Relaxed structures: MnCo2Bi3S6

In MnCo2Bi3S6, every Co atom was replaced by Ni or Cd. Each began in the structure of MnCo2Bi3S6, and the atoms and the lattice relaxed within its symmetry.

MnNi2Bi3S6 (C2/m), spin-polarized, relaxed in HSE06 (doubtful):
{"group": "C2/m", "cell": {"a": 6.042, "b": 10.498, "c": 8.287, "beta": 104.19}, "sites": [["Bi", "2b", 0, 0.5, 0], ["Bi", "4g", 0, 0.1613, 0], ["Mn", "2c", 0, 0, 0.5], ["Ni", "4h", 0, 0.3334, 0.5], ["S", "4i", 0.1174, 0.5, 0.3424], ["S", "8j", 0.1126, 0.1644, 0.3428]]}

MnCd2Bi3S6 (C2/m), spin-polarized, not the ground state, unstable to distortion according to a learned potential, relaxed in HSE06:
{"group": "C2/m", "cell": {"a": 6.371, "b": 11.37, "c": 8.49, "beta": 106.11}, "sites": [["Bi", "2b", 0, 0.5, 0], ["Bi", "4g", 0, 0.1413, 0], ["Cd", "4h", 0, 0.3322, 0.5], ["Mn", "2c", 0, 0, 0.5], ["S", "4i", 0.1336, 0.5, 0.3311], ["S", "8j", 0.085, 0.1481, 0.3317]]}

MnCd2Bi3S6 (C2/m), held on the lattice of MnCo2Bi3S6, spin-polarized, relaxed in PBEsol:
{"group": "C2/m", "cell": {"a": 5.85, "b": 10.144, "c": 8.155, "beta": 104.1}, "sites": [["Bi", "2b", 0, 0.5, 0], ["Bi", "4g", 0, 0.1673, 0], ["Cd", "4h", 0, 0.3331, 0.5], ["Mn", "2c", 0, 0, 0.5], ["S", "4i", 0.1405, 0.5, 0.3243], ["S", "8j", 0.0891, 0.1492, 0.3238]]}

MnCd2Bi3S6 (C2/m), held on the lattice of MnCo2Bi3S6, spin-polarized, relaxed in HSE06:
{"group": "C2/m", "cell": {"a": 6.003, "b": 10.298, "c": 8.203, "beta": 103.45}, "sites": [["Bi", "2b", 0, 0.5, 0], ["Bi", "4g", 0, 0.1666, 0], ["Cd", "4h", 0, 0.3338, 0.5], ["Mn", "2c", 0, 0, 0.5], ["S", "4i", 0.1447, 0.5, 0.323], ["S", "8j", 0.096, 0.1503, 0.3236]]}
